Relaxed structures: CdZn2Te3

In CdZn2Te3, every Cd atom was replaced by Mg or Hg. Each began in the structure of CdZn2Te3, and the atoms and the lattice relaxed within its symmetry.

CdZn2Te3 (C2221), relaxed in PBEsol:
{"group": "C222_1", "cell": {"a": 6.221, "b": 18.563, "c": 6.203}, "sites": [["Cd", "4b", 0, 0.0861, 0.25], ["Te", "4a", 0.2293, 0.5, 0], ["Te", "8c", 0.2399, 0.3291, 0.485], ["Zn", "4b", 0, 0.2517, 0.75], ["Zn", "4b", 0, 0.4154, 0.25]]}

MgZn2Te3 (C2221), relaxed in r2SCAN:
{"group": "C222_1", "cell": {"a": 6.25, "b": 18.657, "c": 6.229}, "sites": [["Mg", "4b", 0, 0.0852, 0.25], ["Te", "4a", 0.234, 0.5, 0], ["Te", "8c", 0.2425, 0.3301, 0.4886], ["Zn", "4b", 0, 0.2513, 0.75], ["Zn", "4b", 0, 0.4154, 0.25]]}

MgZn2Te3 (C2221), relaxed in PBEsol:
{"group": "C222_1", "cell": {"a": 6.213, "b": 18.522, "c": 6.186}, "sites": [["Mg", "4b", 0, 0.0855, 0.25], ["Te", "4a", 0.2322, 0.5, 0], ["Te", "8c", 0.2417, 0.3297, 0.4872], ["Zn", "4b", 0, 0.2515, 0.75], ["Zn", "4b", 0, 0.4153, 0.25]]}

HgZn2Te3 (C2221), relaxed in PBEsol:
{"group": "C222_1", "cell": {"a": 6.219, "b": 18.586, "c": 6.208}, "sites": [["Hg", "4b", 0, 0.0868, 0.25], ["Te", "4a", 0.2289, 0.5, 0], ["Te", "8c", 0.2385, 0.3288, 0.4839], ["Zn", "4b", 0, 0.2516, 0.75], ["Zn", "4b", 0, 0.4158, 0.25]]}

MgZn2Te3 (C2221), held on the lattice of CdZn2Te3, relaxed in r2SCAN:
{"group": "C222_1", "cell": {"a": 6.279, "b": 18.723, "c": 6.258}, "sites": [["Mg", "4b", 0, 0.0852, 0.25], ["Te", "4a", 0.2339, 0.5, 0], ["Te", "8c", 0.2424, 0.3301, 0.4886], ["Zn", "4b", 0, 0.2512, 0.75], ["Zn", "4b", 0, 0.4154, 0.25]]}

MgZn2Te3 (C2221), held on the lattice of CdZn2Te3, relaxed in PBEsol:
{"group": "C222_1", "cell": {"a": 6.221, "b": 18.563, "c": 6.203}, "sites": [["Mg", "4b", 0, 0.0855, 0.25], ["Te", "4a", 0.2321, 0.5, 0], ["Te", "8c", 0.2417, 0.3297, 0.4872], ["Zn", "4b", 0, 0.2515, 0.75], ["Zn", "4b", 0, 0.4153, 0.25]]}
